Relaxed structures: Pb8S6SeTe

In Pb8S6SeTe, one Pb atom in 16 (site 3 of 4) was replaced by Li, Sn or Bi. All runs used one cell of 32 atoms, in which the atoms and the lattice relaxed.

Pb8S6SeTe (P2/m), relaxed in r2SCAN:
{"group": "P2/m", "cell": {"a": 7.431, "b": 4.293, "c": 14.228, "beta": 99.98}, "sites": [["Pb", "2m", 0.1277, 0, 0.3782], ["Pb", "2m", 0.387, 0, 0.1351], ["Pb", "2n", 0.1272, 0.5, 0.8593], ["Pb", "2n", 0.3743, 0.5, 0.6199], ["S", "1f", 0, 0.5, 0.5], ["S", "1g", 0.5, 0, 0.5], ["S", "2m", 0.2459, 0, 0.7385], ["S", "2n", 0.2518, 0.5, 0.255], ["Se", "1e", 0.5, 0.5, 0], ["Te", "1a", 0, 0, 0]]}

Pb8S6SeTe (P2/m), relaxed in PBEsol:
{"group": "P2/m", "cell": {"a": 7.337, "b": 4.239, "c": 14.057, "beta": 99.97}, "sites": [["Pb", "2m", 0.1278, 0, 0.3784], ["Pb", "2m", 0.3874, 0, 0.1356], ["Pb", "2n", 0.1278, 0.5, 0.8591], ["Pb", "2n", 0.3747, 0.5, 0.6199], ["S", "1f", 0, 0.5, 0.5], ["S", "1g", 0.5, 0, 0.5], ["S", "2m", 0.2459, 0, 0.7382], ["S", "2n", 0.2519, 0.5, 0.255], ["Se", "1e", 0.5, 0.5, 0], ["Te", "1a", 0, 0, 0]]}

Pb8S6SeTe (P2/m), relaxed in r2SCAN+rVV10:
{"group": "P2/m", "cell": {"a": 7.387, "b": 4.269, "c": 14.145, "beta": 99.98}, "sites": [["Pb", "2m", 0.1278, 0, 0.3783], ["Pb", "2m", 0.3873, 0, 0.1353], ["Pb", "2n", 0.1276, 0.5, 0.8593], ["Pb", "2n", 0.3745, 0.5, 0.6199], ["S", "1f", 0, 0.5, 0.5], ["S", "1g", 0.5, 0, 0.5], ["S", "2m", 0.2458, 0, 0.7383], ["S", "2n", 0.2518, 0.5, 0.2549], ["Se", "1e", 0.5, 0.5, 0], ["Te", "1a", 0, 0, 0]]}

Li substituting for Pb (site 3 of 4) in Pb8S6SeTe (P2/m), 1 in 16, relaxed in r2SCAN:
32
Lattice="-7.3683 4.2395 -0.012 7.3683 4.2395 0.012 2.4335 4.2395 -13.9676" pbc="T T T"
Se -1.211 10.599 -13.949
Pb -2.404 8.48 -12.089
Pb 4.965 8.478 -12.077
Pb 1.161 6.359 -12.009
Pb 1.143 10.599 -12.011
S -3.663 6.359 -10.384
S 3.679 6.359 -10.386
S -0.013 4.25 -10.307
S -0.013 8.468 -10.307
Pb 2.466 4.272 -8.626
Pb -1.286 6.359 -8.608
Pb 6.071 6.359 -8.584
Pb 2.466 8.447 -8.626
S 1.219 2.12 -6.97
S 4.869 4.29 -6.921
S 1.279 6.359 -6.931
S 4.869 8.429 -6.921
Li 3.408 6.359 -5.365
Pb -0.029 4.238 -5.293
Pb -3.683 6.359 -5.318
Pb -0.029 8.48 -5.293
S 2.502 4.322 -3.714
S 2.502 8.396 -3.714
S -1.232 6.359 -3.573
S -1.189 2.12 -3.548
Pb 1.274 2.12 -2.037
Pb 1.324 6.359 -2.031
Pb -2.525 4.207 -1.949
Pb 4.844 4.272 -1.937
Se -3.672 2.12 -0.014
Te -7.348 4.243 -0.029
Te 0.021 4.236 -0.017

Li substituting for Pb (site 3 of 4) in Pb8S6SeTe (P2/m), 1 in 16, relaxed in PBEsol:
32
Lattice="-7.2662 4.1845 -0.0097 7.2662 4.1845 0.0097 2.4038 4.1845 -13.8067" pbc="T T T"
Se -1.213 10.461 -13.807
Pb 1.141 6.277 -11.866
Pb -2.368 8.373 -11.944
Pb 4.898 8.365 -11.934
Pb 1.14 10.461 -11.863
S -3.63 6.277 -10.263
S 3.627 6.277 -10.274
S -0.02 4.199 -10.173
S -0.02 8.355 -10.173
Pb 2.437 4.212 -8.528
Pb -1.247 6.277 -8.489
Pb 5.994 6.277 -8.493
Pb 2.437 8.342 -8.528
S 1.202 2.092 -6.895
S 4.792 4.254 -6.824
S 1.254 6.277 -6.844
S 4.792 8.299 -6.824
Pb -3.629 6.277 -5.255
Li 3.504 6.277 -5.323
Pb -0.023 4.185 -5.228
Pb -0.023 8.369 -5.228
S 2.465 4.259 -3.681
S 2.465 8.295 -3.681
S -1.218 6.277 -3.527
S 6.049 6.277 -3.526
Pb 1.272 2.092 -2.023
Pb 1.305 6.277 -2.006
Pb -2.493 4.152 -1.93
Pb 4.773 4.217 -1.92
Se -3.629 2.092 -0.011
Te -7.254 4.188 -0.028
Te 0.012 4.181 -0.019

Li substituting for Pb (site 3 of 4) in Pb8S6SeTe (P2/m), 1 in 16, relaxed in r2SCAN+rVV10:
32
Lattice="-7.3189 4.2146 -0.0104 7.3189 4.2146 0.0104 2.42 4.2146 -13.8832" pbc="T T T"
Se -1.217 10.536 -13.875
Pb -2.386 8.43 -12.018
Pb 4.933 8.428 -12.008
Pb 1.151 6.322 -11.935
Pb 1.146 10.536 -11.932
S -3.649 6.322 -10.321
S 3.651 6.322 -10.326
S -0.018 4.232 -10.232
S -0.018 8.412 -10.232
Pb 2.455 4.246 -8.577
Pb 2.455 8.398 -8.577
Pb -1.259 6.322 -8.543
Pb 6.034 6.322 -8.537
S 1.209 2.107 -6.928
S 4.829 4.285 -6.863
S 1.268 6.322 -6.885
S 4.829 8.358 -6.863
Li 3.499 6.322 -5.352
Pb -0.026 4.213 -5.262
Pb -3.657 6.322 -5.285
Pb -0.026 8.431 -5.262
S 2.485 4.293 -3.695
S 2.485 8.351 -3.695
S -1.228 6.322 -3.545
S 6.102 6.322 -3.537
Pb 1.273 2.107 -2.032
Pb 1.314 6.322 -2.018
Pb -2.512 4.183 -1.942
Pb 4.807 4.247 -1.932
Se -3.654 2.107 -0.009
Te -7.305 4.218 -0.026
Te 0.014 4.211 -0.016

Sn substituting for Pb (site 3 of 4) in Pb8S6SeTe (P2/m), 1 in 16, relaxed in r2SCAN:
32
Lattice="-7.4316 4.2864 -0.015 7.4316 4.2864 0.015 2.449 4.2864 -14.0115" pbc="T T T"
Se -1.246 6.43 -13.994
Te -4.967 8.572 -14.008
Te 2.465 8.573 -13.993
Se -1.204 10.716 -13.97
Pb -2.432 8.573 -12.156
Pb 1.125 6.43 -12.073
Pb 5 8.573 -12.141
Pb 1.112 10.716 -12.105
S -3.651 6.43 -10.383
S 3.713 6.43 -10.398
S -0.021 4.309 -10.315
S -0.021 8.55 -10.315
Pb 2.46 4.294 -8.741
Pb -1.337 6.43 -8.728
Pb 6.123 6.43 -8.697
Pb 2.46 8.565 -8.741
S 1.234 2.143 -6.962
S 4.91 4.337 -6.953
S 4.91 8.522 -6.953
S 1.368 6.43 -6.916
Pb -3.759 6.43 -5.361
Sn 3.608 6.43 -5.411
Pb -0.049 4.258 -5.32
Pb -0.049 8.601 -5.32
S 2.479 4.296 -3.659
S 2.479 8.563 -3.659
S -1.147 2.143 -3.523
S -1.234 6.43 -3.539
Pb 1.271 2.143 -2.035
Pb 1.267 6.43 -2.012
Pb -2.54 4.279 -1.937
Pb 4.892 4.293 -1.922

Sn substituting for Pb (site 3 of 4) in Pb8S6SeTe (P2/m), 1 in 16, relaxed in PBEsol:
32
Lattice="-7.3258 4.2292 -0.0034 7.3258 4.2292 0.0034 2.4355 4.2292 -13.8167" pbc="T T T"
Se -1.219 6.344 -13.816
Se -1.213 10.573 -13.813
Pb 1.145 6.344 -11.876
Pb -2.381 8.46 -11.948
Pb 4.945 8.457 -11.944
Pb 1.138 10.573 -11.893
S -3.629 6.344 -10.271
S 3.668 6.344 -10.287
S -0.003 4.239 -10.182
S -0.003 8.449 -10.182
Pb 2.446 4.231 -8.591
Pb -1.261 6.344 -8.552
Pb 6.075 6.344 -8.563
Pb 2.446 8.457 -8.591
S 4.862 4.265 -6.873
S -6.101 6.344 -6.903
S 1.294 6.344 -6.861
S 4.862 8.422 -6.873
Pb -3.665 6.344 -5.261
Sn 3.62 6.344 -5.274
Pb -0.03 4.223 -5.232
Pb -0.03 8.465 -5.232
S 2.462 4.263 -3.641
S 2.462 8.424 -3.641
S -1.216 6.344 -3.519
S 6.108 6.344 -3.525
Pb 1.262 2.115 -1.995
Pb 1.275 6.344 -1.96
Pb -2.512 4.225 -1.886
Pb 4.814 4.234 -1.883
Te 0.012 0.008 -0.002
Te 0.012 4.221 -0.002

Sn substituting for Pb (site 3 of 4) in Pb8S6SeTe (P2/m), 1 in 16, relaxed in r2SCAN+rVV10:
32
Lattice="-7.3863 4.2635 -0.0083 7.3863 4.2635 0.0083 2.4464 4.2635 -13.9104" pbc="T T T"
Se -1.237 6.395 -13.912
Te -4.932 8.527 -13.911
Te 2.454 8.527 -13.903
Se -1.197 10.659 -13.885
Pb 1.145 6.395 -11.965
Pb -2.405 8.529 -12.047
Pb 4.981 8.525 -12.039
Pb 1.13 10.659 -11.993
S 3.691 6.395 -10.351
S -3.63 6.395 -10.327
S -0.02 4.287 -10.246
S -0.02 8.503 -10.246
Pb 2.46 4.267 -8.661
Pb 2.46 8.524 -8.661
Pb -1.301 6.395 -8.637
Pb 6.112 6.395 -8.623
S 1.227 2.132 -6.937
S 4.879 4.315 -6.916
S 1.349 6.395 -6.888
S 4.879 8.475 -6.916
Sn 3.611 6.395 -5.352
Pb -0.037 4.243 -5.267
Pb -3.711 6.395 -5.304
Pb -0.037 8.547 -5.267
S 2.46 4.276 -3.653
S 2.46 8.515 -3.653
S -1.162 2.132 -3.518
S -1.23 6.395 -3.536
Pb 1.272 2.132 -2.008
Pb 1.279 6.395 -1.98
Pb -2.527 4.255 -1.907
Pb 4.859 4.271 -1.899

Bi substituting for Pb (site 3 of 4) in Pb8S6SeTe (P2/m), 1 in 16, relaxed in r2SCAN:
32
Lattice="-7.4067 4.3266 -0.0362 7.4067 4.3266 0.0362 2.4004 4.3266 -13.947" pbc="T T T"
Pb -2.46 8.648 -12.065
Pb 1.128 6.49 -11.975
Pb 4.947 8.659 -12.029
Pb 1.174 10.817 -11.929
S -3.763 6.49 -10.43
S 3.642 6.49 -10.399
S -0.077 4.361 -10.293
S -0.077 8.619 -10.293
Pb -1.233 6.49 -8.665
Pb 2.451 4.331 -8.646
Pb 6.132 6.49 -8.608
Pb 2.451 8.649 -8.646
S 1.212 6.49 -6.964
S 8.598 6.49 -6.958
S 4.851 4.409 -6.904
S 4.851 8.571 -6.904
Pb -0.023 4.341 -5.277
Pb -3.711 6.49 -5.313
Bi 3.737 6.49 -5.26
Pb -0.023 8.639 -5.277
S 2.49 4.398 -3.712
S 5.982 6.49 -3.653
S 2.49 8.582 -3.712
S -1.259 6.49 -3.593
Pb 1.297 6.49 -1.956
Pb 1.365 2.163 -1.853
Pb -2.549 4.328 -1.897
Pb 4.858 4.325 -1.861
Se 3.667 2.163 -0.031
Te -0.008 4.327 -0.022
Te 7.399 4.326 0.014
Se 3.692 6.49 0.001

Bi substituting for Pb (site 3 of 4) in Pb8S6SeTe (P2/m), 1 in 16, relaxed in PBEsol:
32
Lattice="-7.3198 4.2602 -0.0208 7.3198 4.2602 0.0208 2.4005 4.2602 -13.7801" pbc="T T T"
Pb -2.407 8.519 -11.918
Pb 4.913 8.521 -11.897
Pb 1.125 6.39 -11.837
Pb 1.127 10.651 -11.828
S -3.656 6.39 -10.264
S 3.634 6.39 -10.269
S -0.046 4.288 -10.158
S -0.046 8.493 -10.158
Pb 2.428 4.262 -8.563
Pb -1.26 6.39 -8.574
Pb 2.428 8.519 -8.563
Pb 6.066 6.39 -8.531
S 1.201 10.651 -6.899
S 4.818 4.333 -6.827
S 1.28 6.39 -6.843
S 4.818 8.448 -6.827
Pb -0.029 4.259 -5.214
Pb -3.666 6.39 -5.247
Bi 3.655 6.39 -5.229
Pb -0.029 8.522 -5.214
S 2.467 4.321 -3.658
S 2.467 8.46 -3.658
S 6 6.39 -3.569
S -1.23 6.39 -3.531
Pb 1.3 2.13 -1.899
Pb -2.513 4.261 -1.878
Pb 4.807 4.259 -1.858
Pb 1.276 6.39 -1.938
Se 3.651 2.13 -0.009
Te -7.317 4.264 -0.033
Te 0.003 4.257 -0.013
Se 3.661 6.39 0.004

Bi substituting for Pb (site 3 of 4) in Pb8S6SeTe (P2/m), 1 in 16, relaxed in r2SCAN+rVV10:
32
Lattice="-7.3566 4.3038 -0.0321 7.3566 4.3038 0.0321 2.3914 4.3038 -13.846" pbc="T T T"
Pb -2.435 8.605 -11.985
Pb 4.922 8.61 -11.953
Pb 1.115 6.456 -11.894
Pb 1.129 10.76 -11.875
S -3.693 6.456 -10.33
S 3.631 6.456 -10.316
S -0.066 4.336 -10.207
S -0.066 8.576 -10.207
Pb 2.429 4.309 -8.598
Pb -1.275 6.456 -8.616
Pb 6.085 6.456 -8.561
Pb 2.429 8.602 -8.598
S 4.826 4.382 -6.852
S 1.274 6.456 -6.881
S 8.548 6.456 -6.899
S 4.826 8.53 -6.852
Pb -3.691 6.456 -5.28
Pb -0.035 4.303 -5.24
Bi 3.673 6.456 -5.246
Pb -0.035 8.609 -5.24
S 2.476 4.368 -3.678
S 2.476 8.543 -3.678
S -1.243 6.456 -3.551
S 6.004 6.456 -3.594
Pb 1.321 2.152 -1.886
Pb -2.529 4.304 -1.891
Pb 4.828 4.303 -1.859
Pb 1.282 6.456 -1.948
Se 3.663 2.152 -0.014
Te 0.001 4.302 -0.014
Se 3.677 6.456 0.009
Te 0.001 8.61 -0.014
